Relaxed structures: Ti3PtS8

Biaxial strain was applied to Ti3PtS8 in the (0001) plane. Positive strain is tensile. The atoms and the rest of the lattice relaxed, so that the only stress is the imposed one.

Ti3PtS8 (R-3m), unstable to distortion according to a learned potential, relaxed in HSE06+D3 (VASP):
{"group": "R-3m", "cell": {"a": 6.761, "c": 17.993}, "sites": [["Pt", "3a", 0, 0, 0], ["S", "6c", 0, 0, 0.2557], ["S", "18h", 0.0031, 0.5016, 0.745], ["Ti", "9e", 0, 0.5, 0]]}

Ti3PtS8 (R-3m), unstable to distortion according to a learned potential, relaxed in rev-vdW-DF2 (VASP):
{"group": "R-3m", "cell": {"a": 6.756, "c": 17.662}, "sites": [["Pt", "3a", 0, 0, 0], ["S", "6c", 0, 0, 0.2531], ["S", "18h", 0.0017, 0.5008, 0.7487], ["Ti", "9e", 0, 0.5, 0]]}

Ti3PtS8 (R-3m), +1.5% biaxial strain in the (0001) plane, relaxed in HSE06+D3 (VASP):
{"group": "R-3m", "cell": {"a": 6.862, "c": 17.85}, "sites": [["Pt", "3a", 0, 0, 0], ["S", "6c", 0, 0, 0.2561], ["S", "18h", 0.0038, 0.5019, 0.7442], ["Ti", "9e", 0, 0.5, 0]]}

Ti3PtS8 (R-3m), +1.5% biaxial strain in the (0001) plane, relaxed in rev-vdW-DF2 (VASP):
{"group": "R-3m", "cell": {"a": 6.857, "c": 17.512}, "sites": [["Pt", "3a", 0, 0, 0], ["S", "6c", 0, 0, 0.2534], ["S", "18h", 0.0023, 0.5011, 0.7479], ["Ti", "9e", 0, 0.5, 0]]}

Ti3PtS8 (R-3m), +1.5% biaxial strain in the (0001) plane, relaxed in r2SCAN+D3(BJ) (VASP):
{"group": "R-3m", "cell": {"a": 6.892, "c": 17.449}, "sites": [["Pt", "3a", 0, 0, 0], ["S", "6c", 0, 0, 0.2542], ["S", "18h", 0.0037, 0.5018, 0.7465], ["Ti", "9e", 0, 0.5, 0]]}

Ti3PtS8 (R-3m), +3% biaxial strain in the (0001) plane, relaxed in HSE06+D3 (VASP):
{"group": "R-3m", "cell": {"a": 6.963, "c": 17.702}, "sites": [["Pt", "3a", 0, 0, 0], ["S", "6c", 0, 0, 0.2566], ["S", "18h", 0.0045, 0.5023, 0.7433], ["Ti", "9e", 0, 0.5, 0]]}

Ti3PtS8 (R-3m), +3% biaxial strain in the (0001) plane, relaxed in rev-vdW-DF2 (VASP):
{"group": "R-3m", "cell": {"a": 6.959, "c": 17.346}, "sites": [["Pt", "3a", 0, 0, 0], ["S", "6c", 0, 0, 0.2538], ["S", "18h", 0.003, 0.5015, 0.747], ["Ti", "9e", 0, 0.5, 0]]}

Ti3PtS8 (R-3m), +3% biaxial strain in the (0001) plane, relaxed in r2SCAN+D3(BJ) (VASP):
{"group": "R-3m", "cell": {"a": 6.994, "c": 17.285}, "sites": [["Pt", "3a", 0, 0, 0], ["S", "6c", 0, 0, 0.2546], ["S", "18h", 0.0044, 0.5022, 0.7457], ["Ti", "9e", 0, 0.5, 0]]}

Ti3PtS8 (R-3m), +4.5% biaxial strain in the (0001) plane, relaxed in HSE06+D3 (VASP):
{"group": "R-3m", "cell": {"a": 7.065, "c": 17.544}, "sites": [["Pt", "3a", 0, 0, 0], ["S", "6c", 0, 0, 0.2571], ["S", "18h", 0.0053, 0.5026, 0.7424], ["Ti", "9e", 0, 0.5, 0]]}

Ti3PtS8 (R-3m), +4.5% biaxial strain in the (0001) plane, relaxed in rev-vdW-DF2 (VASP):
{"group": "R-3m", "cell": {"a": 7.06, "c": 17.169}, "sites": [["Pt", "3a", 0, 0, 0], ["S", "6c", 0, 0, 0.2541], ["S", "18h", 0.0037, 0.5019, 0.7462], ["Ti", "9e", 0, 0.5, 0]]}

Ti3PtS8 (R-3m), +4.5% biaxial strain in the (0001) plane, relaxed in r2SCAN+D3(BJ) (VASP):
{"group": "R-3m", "cell": {"a": 7.096, "c": 17.115}, "sites": [["Pt", "3a", 0, 0, 0], ["S", "6c", 0, 0, 0.255], ["S", "18h", 0.0051, 0.5026, 0.7449], ["Ti", "9e", 0, 0.5, 0]]}

Ti3PtS8 (R-3m), +4.5% biaxial strain in the (0001) plane, other dimensions held, relaxed in HSE06+D3 (VASP):
{"group": "R-3m", "cell": {"a": 7.065, "c": 17.994}, "sites": [["Pt", "3a", 0, 0, 0], ["S", "6c", 0, 0, 0.2589], ["S", "18h", 0.0053, 0.5026, 0.7407], ["Ti", "9e", 0, 0.5, 0]]}

Ti3PtS8 (R-3m), +4.5% biaxial strain in the (0001) plane, other dimensions held, relaxed in rev-vdW-DF2 (VASP):
{"group": "R-3m", "cell": {"a": 7.06, "c": 17.662}, "sites": [["Pt", "3a", 0, 0, 0], ["S", "6c", 0, 0, 0.2561], ["S", "18h", 0.0037, 0.5019, 0.7443], ["Ti", "9e", 0, 0.5, 0]]}

Ti3PtS8 (R-3m), +4.5% biaxial strain in the (0001) plane, other dimensions held, relaxed in r2SCAN+D3(BJ) (VASP):
{"group": "R-3m", "cell": {"a": 7.096, "c": 17.606}, "sites": [["Pt", "3a", 0, 0, 0], ["S", "6c", 0, 0, 0.257], ["S", "18h", 0.0051, 0.5026, 0.743], ["Ti", "9e", 0, 0.5, 0]]}
